Relaxed structures: HfZrS3Te

Sheets with different numbers of (100) layers were taken from layered HfZrS3Te, stacked as in the bulk. Indices refer to the conventional cell of the ordered crystal (Cm). Each sheet stands free in vacuum, and its atoms and in-plane lattice relaxed.

A sheet of HfZrS3Te (Cm), 1 layer, relaxed in PBE+D3(BJ) (VASP):
6
Lattice="6.3879 0 0 0 3.6928 0 0 0 16.3409" pbc="T T F"
Te 2.123 0 6.481
S 5.318 1.846 6.99
Zr 6.359 0 8.426
Hf 3.239 1.846 8.44
S 4.21 0 9.833
S 1.109 1.846 9.808

A sheet of HfZrS3Te (Cm), 2 layers, relaxed in PBE+D3(BJ) (VASP):
12
Lattice="6.3753 0 0 0 3.6861 0 0 0 22.4805" pbc="T T F"
Te 2.118 0 6.462
S 5.31 1.843 6.976
Zr 6.349 0 8.412
Hf 3.23 1.843 8.42
S 4.197 0 9.818
S 1.109 1.843 9.802
Te 5.333 1.843 12.657
S 2.135 0 13.124
Hf 0.066 0 14.599
Zr 3.176 1.843 14.57
S 4.306 0 15.96
S 1.041 1.843 15.994
